Relaxed structures: ScZr2CN2

One point defect at a time was put into ScZr2CN2: C vacancy; N vacancy (next to 6 Zr); Zr vacancy (next to 3 C and 3 N). The perfect cell has 24 atoms. Its lattice was held, and the atoms relaxed.

A neutral C vacancy in ScZr2CN2 (P3m1), 24-atom cell, relaxed in PBEsol (VASP):
{"group": "P3m1", "cell": {"a": 6.483, "c": 7.911}, "sites": [["C", "3d", 0.5003, 0.0005, 0.3343], ["N", "1b", "1/3", "2/3", 0.9986], ["N", "1c", "2/3", "1/3", 0.6659], ["N", "3d", 0.1664, 0.3328, 0.6721], ["N", "3d", 0.3292, 0.1646, 0.996], ["Sc", "1c", "2/3", "1/3", 0.1685], ["Sc", "3d", 0.1722, 0.3444, 0.1604], ["Zr", "1a", 0, 0, 0.837], ["Zr", "1b", "1/3", "2/3", 0.4927], ["Zr", "3d", 0.3433, 0.1717, 0.5036], ["Zr", "3d", 0.5005, 0.0009, 0.8342]]}

A neutral N vacancy (next to 6 Zr) in ScZr2CN2 (P3m1), 24-atom cell, relaxed in PBEsol (VASP):
{"group": "P3m1", "cell": {"a": 6.483, "c": 7.911}, "sites": [["C", "1b", "1/3", "2/3", 0.3366], ["C", "3d", 0.3319, 0.166, 0.3365], ["N", "1c", "2/3", "1/3", 0.9959], ["N", "3d", 0.0007, 0.5003, 0.6723], ["N", "3d", 0.1672, 0.3345, 0.993], ["Sc", "1a", 0, 0, 0.1669], ["Sc", "3d", 0.5002, 0.0004, 0.165], ["Zr", "1b", "1/3", "2/3", 0.8362], ["Zr", "1c", "2/3", "1/3", 0.4944], ["Zr", "3d", 0.1703, 0.3405, 0.4918], ["Zr", "3d", 0.3412, 0.1706, 0.8404]]}

A neutral Zr vacancy (next to 3 C and 3 N) in ScZr2CN2 (P3m1), 24-atom cell, relaxed in PBEsol (VASP):
{"group": "P3m1", "cell": {"a": 6.483, "c": 7.911}, "sites": [["C", "1a", 0, 0, 0.3354], ["C", "3d", 0.506, 0.0119, 0.3321], ["N", "1b", "1/3", "2/3", 0.9913], ["N", "1c", "2/3", "1/3", 0.6691], ["N", "3d", 0.1602, 0.3204, 0.6867], ["N", "3d", 0.3378, 0.1689, 0.9923], ["Sc", "1c", "2/3", "1/3", 0.158], ["Sc", "3d", 0.1691, 0.3381, 0.1708], ["Zr", "1a", 0, 0, 0.8414], ["Zr", "3d", 0.0063, 0.5032, 0.8287], ["Zr", "3d", 0.3347, 0.1674, 0.4929]]}
